Relaxed structures: MgIn2S4

In MgIn2S4, a fraction x of the In atoms was replaced by Al. Every composition used one cell of 14 atoms with 4 of these sites, and the atoms and the lattice relaxed.

MgIn2S4 (Fd-3m), relaxed in PBE:
{"group": "Fd-3m", "origin": 2, "cell": {"a": 10.891}, "sites": [["In", "16d", 0, 0, 0.5], ["Mg", "8a", 0.125, 0.125, 0.125], ["S", "32e", 0.0071, 0.0071, 0.7429]]}

MgAl2S4 (Fd-3m), relaxed in PBE:
{"group": "Fd-3m", "origin": 2, "cell": {"a": 10.242}, "sites": [["Al", "16d", 0, 0, 0.5], ["Mg", "8a", 0.125, 0.125, 0.125], ["S", "32e", 0.012, 0.012, 0.738]]}
